Relaxed structures: Ni3Cu7

Films of Ni3Cu7 with (010) faces were cut to different thicknesses. Each has the bulk's composition, and bare surfaces. The in-plane lattice was held at the bulk's, and all atoms relaxed.

The (010) surface of Ni3Cu7 (C2/m), 3.5 Å film, relaxed in r2SCAN:
20
Lattice="12.6834 0.0054 0 -0.9384 4.9094 0 0 0 14.7702" pbc="T T F"
Cu 11.196 0.972 6.445
Cu 1.004 1.478 6.445
Cu 10.741 3.437 6.445
Cu 0.549 3.943 6.445
Cu 3.476 1.965 6.541
Cu 8.269 2.95 6.541
Cu 6.342 0.003 6.613
Ni 8.76 0.494 6.631
Ni 2.985 4.421 6.631
Ni 5.873 2.457 6.694
Ni 0 0 8.077
Ni 9.796 1.969 8.139
Ni 1.949 2.946 8.139
Cu 2.397 0.493 8.229
Cu -0.469 2.455 8.157
Cu 9.348 4.422 8.229
Cu 4.868 0.98 8.325
Cu 7.36 1.491 8.325
Cu 4.385 3.424 8.325
Cu 6.877 3.935 8.325

The (010) surface of Ni3Cu7 (C2/m), 3.5 Å film, relaxed in PBEsol:
20
Lattice="12.6546 -0.0024 0 -0.9392 4.8955 0 0 0 14.7702" pbc="T T F"
Cu 11.171 0.963 6.451
Cu 1 1.472 6.451
Cu 3.465 1.957 6.541
Cu 8.251 2.936 6.541
Cu 10.716 3.421 6.451
Cu 0.544 3.93 6.451
Cu 6.327 -0.001 6.609
Ni 8.742 0.486 6.63
Ni 2.974 4.407 6.63
Ni 5.858 2.447 6.688
Ni 0 0 8.082
Ni 9.771 1.958 8.14
Ni 1.945 2.935 8.14
Cu 2.393 0.49 8.229
Cu -0.47 2.448 8.161
Cu 9.322 4.403 8.229
Cu 4.858 0.974 8.319
Cu 7.341 1.481 8.32
Cu 4.375 3.412 8.32
Cu 6.857 3.919 8.319

The (010) surface of Ni3Cu7 (C2/m), 5.3 Å film, relaxed in r2SCAN:
30
Lattice="12.6834 0.0054 0 -0.9384 4.9094 0 0 0 16.5405" pbc="T T F"
Cu 6.342 0.003 6.479
Cu 11.205 0.981 6.544
Cu 0.993 1.472 6.537
Cu 3.451 1.963 6.505
Ni 5.873 2.457 6.518
Cu 8.294 2.952 6.505
Cu 10.752 3.443 6.537
Cu 0.54 3.934 6.544
Ni 8.768 0.512 6.567
Ni 2.978 4.402 6.567
Ni 0 0 8.27
Cu 2.459 0.498 8.27
Cu 4.906 0.985 8.27
Cu 7.311 1.488 8.27
Ni 9.737 1.958 8.27
Cu -0.469 2.455 8.27
Ni 2.008 2.957 8.27
Cu 4.434 3.427 8.27
Cu 6.839 3.93 8.27
Cu 9.286 4.417 8.27
Ni 8.768 0.512 9.973
Cu 11.205 0.981 9.997
Cu 0.993 1.472 10.004
Cu 3.451 1.963 10.036
Ni 5.873 2.457 10.023
Cu 8.294 2.952 10.036
Cu 10.752 3.443 10.004
Cu 0.54 3.934 9.997
Ni 2.978 4.402 9.973
Cu 6.342 0.003 10.061

The (010) surface of Ni3Cu7 (C2/m), 5.3 Å film, relaxed in PBEsol:
30
Lattice="12.6546 -0.0024 0 -0.9392 4.8955 0 0 0 16.5405" pbc="T T F"
Cu 6.327 -0.001 6.485
Cu 11.18 0.972 6.547
Cu 0.989 1.467 6.54
Cu 3.439 1.96 6.509
Ni 5.858 2.447 6.527
Cu 8.276 2.933 6.509
Cu 10.726 3.426 6.54
Cu 0.535 3.921 6.547
Ni 8.75 0.499 6.573
Ni 2.966 4.394 6.573
Ni 0 0 8.27
Cu 2.45 0.498 8.27
Cu 4.892 0.982 8.27
Cu 7.296 1.475 8.27
Ni 9.717 1.944 8.27
Cu -0.47 2.448 8.27
Ni 1.998 2.949 8.27
Cu 4.419 3.418 8.27
Cu 6.823 3.911 8.27
Cu 9.265 4.396 8.27
Ni 8.75 0.499 9.967
Cu 11.18 0.972 9.994
Cu 0.989 1.467 10
Cu 3.439 1.96 10.031
Ni 5.858 2.447 10.014
Cu 8.276 2.933 10.031
Cu 10.726 3.426 10
Cu 0.535 3.921 9.994
Ni 2.966 4.394 9.967
Cu 6.327 -0.001 10.056

The (010) surface of Ni3Cu7 (C2/m), 7.1 Å film, relaxed in r2SCAN:
40
Lattice="12.6834 0.0054 0 -0.9384 4.9094 0 0 0 18.3107" pbc="T T F"
Cu 6.342 0.003 6.523
Cu 11.198 0.98 6.505
Cu 1.004 1.473 6.51
Cu 3.463 1.97 6.518
Cu 8.283 2.945 6.518
Cu 10.741 3.442 6.51
Cu 0.547 3.935 6.505
Ni 8.759 0.503 6.585
Ni 5.873 2.457 6.583
Ni 2.986 4.412 6.585
Ni 0 0 8.201
Ni 9.755 1.956 8.228
Cu -0.469 2.455 8.219
Ni 1.99 2.959 8.228
Cu 2.451 0.493 8.254
Cu 4.895 0.985 8.294
Cu 7.328 1.478 8.298
Cu 4.417 3.436 8.298
Cu 6.85 3.93 8.294
Cu 9.294 4.422 8.254
Cu 11.228 0.984 10.012
Cu 0.978 1.472 10.017
Cu 10.767 3.442 10.017
Cu 0.517 3.93 10.012
Cu 6.342 0.003 10.092
Ni 8.801 0.507 10.082
Cu 3.421 1.965 10.057
Ni 5.873 2.457 10.11
Cu 8.324 2.95 10.057
Ni 2.944 4.408 10.082
Ni 0 0 11.728
Ni 9.797 1.96 11.725
Ni 1.948 2.955 11.725
Cu 2.41 0.487 11.793
Cu 4.868 0.985 11.801
Cu 7.358 1.483 11.806
Cu -0.469 2.455 11.787
Cu 4.387 3.432 11.806
Cu 6.877 3.93 11.801
Cu 9.335 4.428 11.793

The (010) surface of Ni3Cu7 (C2/m), 7.1 Å film, relaxed in PBEsol:
40
Lattice="12.6546 -0.0024 0 -0.9392 4.8955 0 0 0 18.3107" pbc="T T F"
Cu 6.327 -0.001 6.53
Cu 11.173 0.971 6.514
Cu 0.999 1.467 6.518
Cu 3.451 1.963 6.526
Cu 8.264 2.93 6.526
Cu 10.716 3.426 6.518
Cu 0.542 3.922 6.514
Ni 8.741 0.494 6.595
Ni 5.858 2.447 6.589
Ni 2.974 4.399 6.595
Ni 0 0 8.208
Ni 9.733 1.945 8.235
Cu -0.47 2.448 8.225
Ni 1.982 2.948 8.235
Cu 2.444 0.49 8.258
Cu 4.883 0.98 8.295
Cu 7.31 1.469 8.3
Cu 4.405 3.424 8.3
Cu 6.833 3.913 8.295
Cu 9.271 4.404 8.258
Cu 11.202 0.975 10.011
Cu 0.975 1.466 10.015
Cu 10.74 3.427 10.015
Cu 0.514 3.918 10.011
Cu 6.327 -0.001 10.085
Ni 8.779 0.499 10.076
Cu 3.414 1.957 10.052
Ni 5.858 2.447 10.103
Cu 8.302 2.936 10.052
Ni 2.936 4.394 10.076
Ni 0 0 11.722
Ni 9.771 1.95 11.716
Ni 1.944 2.943 11.716
Cu 2.407 0.483 11.785
Cu 4.858 0.98 11.793
Cu 7.339 1.473 11.796
Cu -0.47 2.448 11.781
Cu 4.376 3.42 11.796
Cu 6.857 3.913 11.793
Cu 9.309 4.41 11.785
